Computed properties of K3TaSe3S (Cm)

This crystal was modelled from Na3TaS4 (I-42m) by replacing 75% of the S by Se in an ordered pattern, then replacing Na by K.

The geometry is from HSE06 (420 eV cutoff) under symmetry constraints. Values from r2SCAN and the machine-learned potential PET-OMAD-S follow a separate relaxation.

Computing times, on virtual CPUs of a shared Intel Xeon server
Method | k-points | One run
HSE06 | 3×3×3 | 4.5 min on 1 CPU
r2SCAN | 6×6×6 | 2.3 min on 4 CPUs
r2SCAN+D3(BJ) | 6×6×6 | 2.9 min on 6 CPUs
HSEsol | 3×3×3 | 5.5 min on 1 CPU
PET-OMAD-S | n/a | under 1 s on 1 CPU
One run is the wall time to compute the 8-atom cell from scratch, at fixed geometry with those k-points, plus any analysis of its bands, orbitals and charges, which differs between methods. Semilocal runs correct the energies, forces and stresses of HSE06 and HSEsol for a coarse k-mesh, and a single run's time leaves them out.

An atom moved by 1.2 Å as the cell relaxed, so its bonds may not be those that it was built with. The cell's proportions changed by 38% as it relaxed. The formation energy's elemental references include the S8 molecule. The HSE06 k-mesh is coarse, which can put its gap about 0.05 eV off.

The crystal is monoclinic (Cm). Its primitive cell in fractional coordinates:
a, b, c = 6.641, 8.435, 8.316 Å; α, β, γ = 132.99°, 128.41°, 64.05°
K 0.9917 0.1366 0
K 0.4536 0.6933 0.5641
K 0.8896 0.1292 0.4359
S 0.0689 0.723 0
Se 0.4337 0.3494 0.6284
Se 0.4297 0.2281 0
Se 0.8053 0.721 0.3716
Ta 0.4274 0.5192 0

Band gap (eV): HSE06 gives 3.35, r2SCAN gives 2.76
Formation energy (eV/atom): HSE06 gives −1.259, r2SCAN gives −1.346, PET-OMAD-S gives −1.103
Volume per atom (Å³): HSE06 gives 33.36, r2SCAN gives 32.71, PET-OMAD-S gives 31.73
Bulk modulus (GPa): PET-OMAD-S gives 18
Harmonic-mean hole mass (m_e): r2SCAN gives 1.45
Shear modulus (GPa): PET-OMAD-S gives 9

In HSE06 the gap is indirect.

At 0 K, HSE06 finds no imaginary vibration at the zone centre, though PET-OMAD-S finds a vibration that is very soft or unstable.